Relaxed structures: Cd2SSe

The S and Se atoms of Cd2SSe were arranged in different patterns on the sites that they share. All patterns used one cell of 12 atoms with 6 of these sites, and the atoms and the lattice relaxed.

Cd2SSe (Cm), Cm order with 44% unlike pairs, relaxed in WC (SIESTA):
{"group": "Cm", "cell": {"a": 15.58, "b": 4.228, "c": 10.059, "beta": 105.27}, "sites": [["Cd", "2a", 0.0556, 0.5, 0.1012], ["Cd", "2a", 0.1058, 0.5, 0.7282], ["Cd", "2a", 0.2223, 0, 0.4442], ["Cd", "2a", 0.2768, 0, 0.0443], ["Cd", "2a", 0.3915, 0.5, 0.7835], ["Cd", "2a", 0.4471, 0.5, 0.4005], ["S", "2a", 0.014, 0, 0.6591], ["S", "2a", 0.1821, 0.5, 0.984], ["S", "2a", 0.4039, 0, 0.9278], ["Se", "2a", 0.0682, 0, 0.2598], ["Se", "2a", 0.2348, 0.5, 0.6029], ["Se", "2a", 0.3479, 0, 0.3147]]}

Cd2SSe (Cm), Cm order with 56% unlike pairs, relaxed in WC (SIESTA):
{"group": "Cm", "cell": {"a": 15.603, "b": 4.226, "c": 10.041, "beta": 105.25}, "sites": [["Cd", "2a", 0.06, 0.5, 0.1152], ["Cd", "2a", 0.1074, 0.5, 0.7276], ["Cd", "2a", 0.2203, 0, 0.4378], ["Cd", "2a", 0.2728, 0, 0.046], ["Cd", "2a", 0.3936, 0.5, 0.7679], ["Cd", "2a", 0.4527, 0.5, 0.3887], ["S", "2a", 0.0176, 0, 0.649], ["S", "2a", 0.0723, 0, 0.2592], ["S", "2a", 0.1797, 0.5, 0.9849], ["Se", "2a", 0.2341, 0.5, 0.5966], ["Se", "2a", 0.3502, 0, 0.3145], ["Se", "2a", 0.4055, 0, 0.9279]]}

Cd2SSe (Cm), Cm order with 50% unlike pairs, relaxed in WC (SIESTA):
{"group": "Cm", "cell": {"a": 15.592, "b": 4.228, "c": 10.051, "beta": 105.26}, "sites": [["Cd", "2a", 0.0566, 0.5, 0.0971], ["Cd", "2a", 0.1142, 0.5, 0.727], ["Cd", "2a", 0.2274, 0, 0.4362], ["Cd", "2a", 0.2784, 0, 0.0535], ["Cd", "2a", 0.3901, 0.5, 0.7882], ["Cd", "2a", 0.4404, 0.5, 0.3819], ["S", "2a", 0.1853, 0.5, 0.9849], ["S", "2a", 0.3488, 0, 0.3117], ["S", "2a", 0.4027, 0, 0.9315], ["Se", "2a", 0.0131, 0, 0.6515], ["Se", "2a", 0.0701, 0, 0.2568], ["Se", "2a", 0.2392, 0.5, 0.5951]]}

Cd2SSe (Cm), relaxed in WC (SIESTA):
{"group": "Cm", "cell": {"a": 7.314, "b": 4.225, "c": 6.896, "beta": 90.0}, "sites": [["Cd", "2a", 0.1683, 0.5, 0.483], ["Cd", "2a", 0.3348, 0, 0.0061], ["S", "2a", 0.1682, 0.5, 0.1162], ["Se", "2a", 0.3349, 0, 0.6222]]}
